Relaxed structures: TiIrGe

In TiIrGe, every Ir atom was replaced by Ru, Pd or Pt. Each began in the structure of TiIrGe, and the atoms and the lattice relaxed within its symmetry.

TiIrGe (P-6m2), relaxed in TPSS (VASP):
{"group": "P-6m2", "cell": {"a": 4.267, "c": 2.852}, "sites": [["Ge", "1f", "2/3", "1/3", 0.5], ["Ir", "1d", "1/3", "2/3", 0.5], ["Ti", "1a", 0, 0, 0]]}

TiRuGe (P-6m2), unstable to distortion according to a learned potential, relaxed in PBEsol (our DFT code):
{"group": "P-6m2", "cell": {"a": 4.201, "c": 2.889}, "sites": [["Ge", "1f", "2/3", "1/3", 0.5], ["Ru", "1d", "1/3", "2/3", 0.5], ["Ti", "1a", 0, 0, 0]]}

TiRuGe (P-6m2), unstable to distortion according to a learned potential, relaxed in OFR2 (VASP):
{"group": "P-6m2", "cell": {"a": 4.203, "c": 2.913}, "sites": [["Ge", "1f", "2/3", "1/3", 0.5], ["Ru", "1d", "1/3", "2/3", 0.5], ["Ti", "1a", 0, 0, 0]]}

TiRuGe (P-6m2), unstable to distortion according to a learned potential, relaxed in TPSS (VASP):
{"group": "P-6m2", "cell": {"a": 4.23, "c": 2.894}, "sites": [["Ge", "1f", "2/3", "1/3", 0.5], ["Ru", "1d", "1/3", "2/3", 0.5], ["Ti", "1a", 0, 0, 0]]}

TiRuGe (P-6m2), unstable to distortion according to a learned potential, relaxed in LDA (SIESTA):
{"group": "P-6m2", "cell": {"a": 4.195, "c": 2.852}, "sites": [["Ge", "1f", "2/3", "1/3", 0.5], ["Ru", "1d", "1/3", "2/3", 0.5], ["Ti", "1a", 0, 0, 0]]}

TiPdGe (P-6m2), relaxed in TPSS (VASP):
{"group": "P-6m2", "cell": {"a": 4.29, "c": 2.882}, "sites": [["Ge", "1f", "2/3", "1/3", 0.5], ["Pd", "1d", "1/3", "2/3", 0.5], ["Ti", "1a", 0, 0, 0]]}

TiPtGe (P-6m2), relaxed in PBEsol (our DFT code):
{"group": "P-6m2", "cell": {"a": 4.29, "c": 2.837}, "sites": [["Ge", "1f", "2/3", "1/3", 0.5], ["Pt", "1d", "1/3", "2/3", 0.5], ["Ti", "1a", 0, 0, 0]]}

TiPtGe (P-6m2), relaxed in OFR2 (VASP):
{"group": "P-6m2", "cell": {"a": 4.296, "c": 2.847}, "sites": [["Ge", "1f", "2/3", "1/3", 0.5], ["Pt", "1d", "1/3", "2/3", 0.5], ["Ti", "1a", 0, 0, 0]]}

TiPtGe (P-6m2), relaxed in TPSS (VASP):
{"group": "P-6m2", "cell": {"a": 4.32, "c": 2.848}, "sites": [["Ge", "1f", "2/3", "1/3", 0.5], ["Pt", "1d", "1/3", "2/3", 0.5], ["Ti", "1a", 0, 0, 0]]}

TiPtGe (P-6m2), relaxed in LDA (SIESTA):
{"group": "P-6m2", "cell": {"a": 4.278, "c": 2.805}, "sites": [["Ge", "1f", "2/3", "1/3", 0.5], ["Pt", "1d", "1/3", "2/3", 0.5], ["Ti", "1a", 0, 0, 0]]}
